Mg10CdPb (P-62m)

The starting structure is that of Mg5In (P-62m), with In replaced by equal parts of Cd and Pb in one ordered arrangement.

How was it computed?
PBEsol: plane-wave DFT (VASP), gave the structure
MACE-MPA-0: machine-learned potential, relaxed for itself

Computing times, on virtual CPUs of a shared server
Method | k-points | One run
PBEsol (VASP) | 7×7×3 | 1.6 min on 1 CPU
MACE-MPA-0 | n/a | under 1 s on 1 CPU
One run is the wall time to compute the 12-atom cell from scratch, at fixed geometry with those k-points, plus any analysis of its bands, orbitals and charges, which differs between methods.

The density of states is a broadened average over interpolated bands, and can be 20% or more from the value at the Fermi level itself. PBEsol: This metal's shear constants change too much with the k-mesh or smearing to give.

Where are the atoms?
The crystal is hexagonal (P-62m). Its primitive cell in fractional coordinates:
a, b, c = 5.512, 5.512, 10.276 Å; α, β, γ = 90°, 90°, 120°
Mg 0 0.667 0.7439
Mg 0.3333 0.6667 0
Mg 0.667 0 0.7439
Mg 0.6667 0.3333 0
Mg 0.333 0.333 0.7439
Mg 0 0.667 0.2561
Mg 0.3333 0.6667 0.5
Mg 0.667 0 0.2561
Mg 0.6667 0.3333 0.5
Mg 0.333 0.333 0.2561
Cd 0 0 0.5
Pb 0 0 0

What does the calculation predict?
Property | Method and value
Formation energy (eV/atom) | PBEsol gives −0.041, MACE-MPA-0 gives −0.027
Volume per atom (Å³) | PBEsol gives 22.53, MACE-MPA-0 gives 23.15
Bulk modulus (GPa) | PBEsol gives 40, MACE-MPA-0 gives 37
Density of states within 0.4 eV of E_F (states/eV per atom) | PBEsol gives 0.39
Highest phonon at Γ (cm⁻¹) | PBEsol gives 250, MACE-MPA-0 gives 223

It has no band gap in PBEsol, and the states at the Fermi level are mainly Mg p and Mg s.

What is known of its stability?
At 0 K, PBEsol finds no imaginary vibration at the zone centre.